Relaxed structures: Fe5Sn

Films of Fe5Sn were cut with (010), (100) or (110) faces. Each has the bulk's composition, and bare surfaces. Indices refer to the conventional cell of the ordered crystal (C2/m). On the cubic axes of the simpler crystal in which Fe and Sn aren't told apart, (010) is of the type {110}, (100) is of the type {211} and (110) is of the type {211}. The in-plane lattice was held at the bulk's, and all atoms relaxed.

Fe5Sn (C2/m), spin-polarized, relaxed in r2SCAN:
{"group": "C2/m", "cell": {"a": 8.908, "b": 4.176, "c": 5.202, "beta": 125.62}, "sites": [["Fe", "2a", 0, 0, 0], ["Fe", "4i", 0.1551, 0.5, 0.3324], ["Fe", "4i", 0.1775, 0.5, 0.8601], ["Sn", "2c", 0, 0, 0.5]]}

Fe5Sn (C2/m), spin-polarized, relaxed in PBEsol:
{"group": "C2/m", "cell": {"a": 8.732, "b": 4.087, "c": 5.104, "beta": 124.97}, "sites": [["Fe", "2a", 0, 0, 0], ["Fe", "4i", 0.155, 0.5, 0.331], ["Fe", "4i", 0.1778, 0.5, 0.8599], ["Sn", "2c", 0, 0, 0.5]]}

The (010) surface of Fe5Sn (C2/m), 8.2 Å film, spin-polarized, relaxed in r2SCAN:
24
Lattice="7.2412 0.0412 0 -0.0394 5.2021 0 0 0 19.1324" pbc="T T F"
Sn 3.621 0.021 6.036
Fe 1.255 1.639 6.395
Fe 5.947 3.605 6.395
Fe 6.077 1.022 6.595
Fe 3.601 2.622 6.598
Fe 1.125 4.221 6.595
Fe 2.345 0.924 8.45
Fe 4.857 4.32 8.45
Fe 0 0 8.503
Fe 4.724 1.709 8.525
Fe 2.478 3.535 8.525
Sn -0.02 2.601 8.565
Sn 3.621 0.021 10.567
Fe 6.118 0.954 10.608
Fe 3.601 2.622 10.629
Fe 1.084 4.289 10.608
Fe 1.256 1.698 10.683
Fe 5.946 3.545 10.683
Fe 0 0 12.534
Fe 4.765 1.64 12.538
Fe 2.437 3.603 12.538
Fe 2.346 0.983 12.737
Fe 4.856 4.26 12.737
Sn -0.02 2.601 13.096

The (010) surface of Fe5Sn (C2/m), 8.2 Å film, spin-polarized, relaxed in PBEsol:
24
Lattice="7.1562 -0.0017 0 -0.0692 5.1039 0 0 0 19.1324" pbc="T T F"
Sn 3.578 -0.001 6.094
Fe 1.249 1.601 6.497
Fe 5.838 3.501 6.497
Fe 6.008 0.921 6.653
Fe 3.543 2.551 6.671
Fe 1.079 4.181 6.653
Fe 0 0 8.534
Fe 2.325 0.899 8.488
Fe 4.665 1.65 8.543
Fe 2.422 3.452 8.543
Fe 4.762 4.203 8.488
Sn -0.035 2.552 8.576
Sn 3.578 -0.001 10.556
Fe 6.035 0.899 10.589
Fe 1.218 1.652 10.644
Fe 3.543 2.551 10.598
Fe 5.869 3.45 10.644
Fe 1.052 4.203 10.589
Fe 0 0 12.461
Fe 4.691 1.628 12.479
Fe 2.396 3.474 12.479
Fe 2.294 0.95 12.635
Fe 4.793 4.152 12.635
Sn -0.035 2.552 13.039

The (100) surface of Fe5Sn (C2/m), 14.3 Å film, spin-polarized, relaxed in r2SCAN:
24
Lattice="5.2021 0 0 0 4.1762 0 0 0 26.273" pbc="T T F"
Fe 1.139 0 6.576
Fe 3.445 0 6.71
Sn 5.053 2.088 7.511
Fe 2.462 2.088 7.734
Fe 1.569 0 8.873
Fe 4.166 0 8.995
Fe 3.424 2.088 10.032
Fe 0.774 2.088 10.16
Sn 2.499 0 11.345
Fe 5.099 0 11.334
Fe 4.155 2.088 12.441
Fe 1.525 2.088 12.609
Fe 0.833 0 13.664
Fe 3.405 0 13.832
Fe 2.462 2.088 14.939
Sn 5.062 2.088 14.928
Fe 1.585 0 16.113
Fe 4.137 0 16.241
Fe 3.395 2.088 17.278
Fe 0.789 2.088 17.4
Fe 5.098 0 18.539
Sn 2.508 0 18.762
Fe 4.115 2.088 19.563
Fe 1.219 2.088 19.697

The (100) surface of Fe5Sn (C2/m), 14.3 Å film, spin-polarized, relaxed in PBEsol:
24
Lattice="5.1043 0 0 0 4.0866 0 0 0 26.273" pbc="T T F"
Fe 1.15 0 6.707
Fe 3.407 0 6.827
Sn 4.965 2.043 7.546
Fe 2.421 2.043 7.809
Fe 1.561 0 8.955
Fe 4.125 0 9.054
Fe 3.399 2.043 10.087
Fe 0.778 2.043 10.193
Sn 2.467 0 11.368
Fe 5.019 0 11.356
Fe 4.095 2.043 12.444
Fe 1.502 2.043 12.613
Fe 0.813 0 13.66
Fe 3.324 0 13.829
Fe 2.399 2.043 14.917
Sn 4.951 2.043 14.905
Fe 1.536 0 16.08
Fe 4.019 0 16.186
Fe 3.293 2.043 17.219
Fe 0.753 2.043 17.318
Fe 4.997 0 18.464
Sn 2.453 0 18.727
Fe 4.011 2.043 19.446
Fe 1.165 2.043 19.566

The (110) surface of Fe5Sn (C2/m), 14.2 Å film, spin-polarized, relaxed in r2SCAN:
24
Lattice="4.9193 0.021 0 -2.1946 4.4106 0 0 0 26.0973" pbc="T T F"
Fe 1.056 1.208 6.537
Fe 2.112 3.565 6.559
Sn -0.375 3.203 7.418
Fe 3.177 1.026 7.736
Fe 0.511 0.722 8.782
Fe 1.904 2.877 8.883
Fe 2.634 0.282 10.005
Fe -0.795 2.401 10.024
Sn 2.762 4.327 11.25
Fe 1.384 2.122 11.255
Fe 3.619 1.875 12.387
Fe 0.168 3.968 12.494
Fe 0.85 1.376 13.604
Fe 2.319 3.49 13.71
Sn 3.175 1.038 14.847
Fe -0.366 3.223 14.842
Fe 0.578 0.651 16.092
Fe 1.813 2.944 16.074
Fe -0.886 2.467 17.214
Fe 2.702 0.212 17.316
Fe 2.761 4.34 18.361
Sn 1.393 2.141 18.68
Fe 3.825 1.801 19.538
Fe -0.038 4.136 19.561

The (110) surface of Fe5Sn (C2/m), 14.2 Å film, spin-polarized, relaxed in PBEsol:
24
Lattice="4.8207 -0.0008 0 -2.17 4.3629 0 0 0 26.0973" pbc="T T F"
Fe 1.048 1.274 6.714
Fe 2.028 3.629 6.719
Sn -0.422 3.199 7.494
Fe 3.099 1.03 7.871
Fe 0.497 0.741 8.889
Fe 1.835 2.878 8.961
Fe 2.572 0.294 10.086
Fe -0.799 2.408 10.084
Fe 1.336 2.108 11.281
Sn 2.684 4.275 11.287
Fe 3.527 1.84 12.396
Fe 0.143 3.917 12.513
Fe 0.831 1.354 13.584
Fe 2.268 3.43 13.702
Sn 3.111 0.994 14.81
Fe -0.362 3.163 14.816
Fe 0.572 0.614 16.011
Fe 1.773 2.862 16.013
Fe -0.86 2.392 17.136
Fe 2.647 0.167 17.209
Fe 2.696 4.24 18.226
Sn 1.396 2.071 18.603
Fe 3.767 1.641 19.378
Fe -0.074 3.996 19.383
